CaVAsO6 (Cm)

This crystal was modelled from MgV2O6 (C2/m) by replacing 50% of the V by As in an ordered pattern, then replacing Mg by Ca.

How was it computed?
r2SCAN: meta-GGA DFT (VASP), gave the structure
PBE0: hybrid DFT (VASP), at the r2SCAN geometry
PBEsol: plane-wave DFT (VASP), relaxed for itself
PET-OMat-S: machine-learned potential, relaxed for itself

Computing times, on virtual CPUs of a shared Intel Xeon server
Method | k-points | One run
r2SCAN (VASP) | 8×8×4 | not given
r2SCAN (GPAW) | 8×8×4 | 9.7 min on 8 CPUs
PBEsol (VASP) | 8×8×4 | not given
revTPSS (VASP) | 8×8×4 | not given
PBE0 (VASP) | 4×4×2 | not given
PET-OMat-S | n/a | under 1 s on 1 CPU
One run is the wall time to compute the 9-atom cell from scratch, at fixed geometry with those k-points, plus any analysis of its bands, orbitals and charges, which differs between methods.

Where are the atoms?
{"space_group": "Cm (No. 8)", "abc_angstrom": [10.349, 3.709, 6.895], "angles": [90, 103.76, 90], "sites": [["O", "2a", 0.7532, 0, 0.1131], ["O", "2a", 0.2569, 0, 0.919], ["O", "2a", 0.9051, 0, 0.7629], ["O", "2a", 0.3656, 0, 0.3716], ["O", "2a", 0.0824, 0, 0.2082], ["O", "2a", 0.6382, 0, 0.6364], ["Ca", "2a", 0.9975, 0, 0.4797], ["As", "2a", 0.2344, 0, 0.1739], ["V", "2a", 0.7667, 0, 0.835]]}

Ca has 6 O at 2.25 to 2.44 Å; V has 5 O at 1.62 to 1.96 Å; As has 5 O at 1.65 to 1.92 Å.

What is known of its stability?
At 0 K, PET-OMat-S finds no imaginary vibration in a supercell of 72 atoms.

What does the calculation predict?
Property | Method and value
Band gap (eV) | r2SCAN gives 2.56, PBE0 gives 4.68, PBEsol gives 2.23
Formation energy (eV/atom) | r2SCAN gives −2.328, PBEsol gives −2.197
Volume per atom (Å³) | r2SCAN gives 14.28, PBEsol gives 14.46, PET-OMat-S gives 15.37
Bulk modulus (GPa) | PET-OMat-S gives 37

In r2SCAN the gap is nearly direct; the valence edge is mainly O p; the conduction edge is mainly V d.